Cs4RbKAs2 (P-62m)

This crystal was derived from Cs4RbKBi2 (P-6m2) by rearranging the K and Rb atoms into a pattern of space group P-62m, then replacing Bi by As.

VASP relaxed the cell in HSE06, with PBE PAW potentials (K_sv, As, Rb_sv, Cs_sv), a 450 eV cutoff, Gaussian smearing of 0.1 eV, 25% exact exchange screened at 0.2 1/Å, and energies, forces and stresses corrected to twice the k-points along each axis by r2SCAN's change. A copy was also relaxed with r2SCAN (VASP), the machine-learned potential PET-OMat-S and PBEsol (VASP).

Computing times, on virtual CPUs of a shared AMD EPYC server
Method | k-points | One run
HSE06 (VASP) | 2×2×1 | 16 min on 16 CPUs
PBEsol (VASP) | 4×4×3 | 2.8 min on 8 CPUs
r2SCAN (VASP) | 4×4×3 | 4.5 min on 16 CPUs
PET-OMat-S | n/a | under 1 s on 1 CPU
One run is the wall time to compute the 24-atom cell from scratch, at fixed geometry with those k-points, plus any analysis of its bands, orbitals and charges, which differs between methods. Semilocal runs correct the energies, forces and stresses of HSE06 (VASP) for a coarse k-mesh, and a single run's time leaves them out.

The HSE06 k-mesh is coarse, which can put its gap about 0.1 eV off.

The crystal is hexagonal, P-62m (No. 189), with a = 10.519 Å, c = 11.525 Å. Its sites are K 2d (1/3, 2/3, 1/2), 1a (0, 0, 0); Rb 1b (0, 0, 1/2), 2c (1/3, 2/3, 0); Cs 6i (0, 0.6650, 0.3331), 6i (0, 0.3314, 0.1669); As 3f (0, 0.6731, 0), 3g (0, 0.3394, 1/2).

Method | Band gap (eV) | Formation energy (eV/atom) | Volume per atom (Å³) | Bulk modulus (GPa)
HSE06 | 0.48 | −0.320 | 46.02 | n/a
r2SCAN | 0.30 | −0.436 | 45.54 | n/a
PET-OMat-S | n/a | −0.284 | 47.65 | 10
PBEsol | 0.03 | −0.308 | 43.45 | n/a

In HSE06 the gap is indirect; the valence edge is mainly As p; the conduction edge is mainly Cs s and As s.

At 0 K, PET-OMat-S finds it unstable, with imaginary vibration at the zone centre (down to 30i cm⁻¹).